Computed properties of Pb2Sn2Se2TeS (Cm)

This crystal was built from PbSnSeTe (C2/m; itself made from PbSnTe2 by substitution) by replacing 50% of the Te by S in an ordered pattern.

We optimised the atoms and lattice with plane-wave r2SCAN in our DFT code, keeping the symmetry. For comparison we relaxed it with the hybrid HSE06 (our DFT code) and PBEsol (our DFT code).

Computing times, on virtual CPUs of a shared AMD EPYC server
Method | k-points | One run
r2SCAN (our DFT code) | 6×6×4 | 2 min on 1 CPU
PBEsol (our DFT code) | 6×6×4 | 79 s on 1 CPU
rSCAN (GPAW) | 6×6×4 | not given
PBE0-1/3 (VASP) | 4×4×2 | not given
HSE06 (our DFT code) | 4×4×2 | 84 s on 2 CPUs
One run is the wall time to compute the 8-atom cell from scratch, at fixed geometry with those k-points, plus any analysis of its bands, orbitals and charges, which differs between methods. Semilocal runs correct the energies, forces and stresses of HSE06 (our DFT code) for a coarse k-mesh, and a single run's time leaves them out.

Spin-orbit coupling is left out of the properties listed below, though the crystal holds Pb and Te. The formation energy's elemental references include the S8 molecule. The HSE06 k-mesh is coarse, which can put its gap about 0.1 eV off.

The crystal is monoclinic (Cm). Its primitive cell in POSCAR format:
Pb2Sn2Se2TeS
1.0
7.3263 -2.1684 0.068
7.3263 2.1684 0.068
-1.2604 0 7.3758
Se Sn S Te Pb
2 2 1 1 2
Direct
0.6226 0.6226 0.3791
0.3848 0.3848 0.6336
0.5023 0.5023 0.9798
0.9958 0.9958 0.5114
0.1365 0.1365 0.8815
0.8875 0.8875 0.131
0.7381 0.7381 0.7438
0.2324 0.2324 0.2397

Property | r2SCAN | HSE06 | PBEsol
Band gap (eV) | 0.48 | 0.59 | n/a
Formation energy (eV/atom) | −0.489 | −0.440 | −0.443
Volume per atom (Å³) | 29.34 | 29.24 | 27.76
Bulk modulus (GPa) | n/a | n/a | 53

In r2SCAN the gap is direct; the conduction edge is mainly Pb p and Sn p. PBE0-1/3 typically makes a semiconductor's gap 1.1 eV too wide. The hybrid PBE0-1/3 in the program VASP disagrees on the band gap, giving 1.42 eV. VdW-DF2 in the program VASP disagrees on the volume per atom, giving 33.60 Å³.

The polar vibrations of monochalcogenides of Ge, Sn or Pb are sensitive to the pseudopotential, the basis and, with a narrow gap or none, the k-mesh. Under one functional, two programs can differ on them by tens of cm⁻¹, and even on whether the cell is stable, so a difference between methods needn't come from the functional. At 0 K, r2SCAN finds no imaginary vibration at the zone centre. Its r2SCAN energy of mixing from PbSnSeTe and PbSnSeS in the C2/m structure is +4 meV/atom.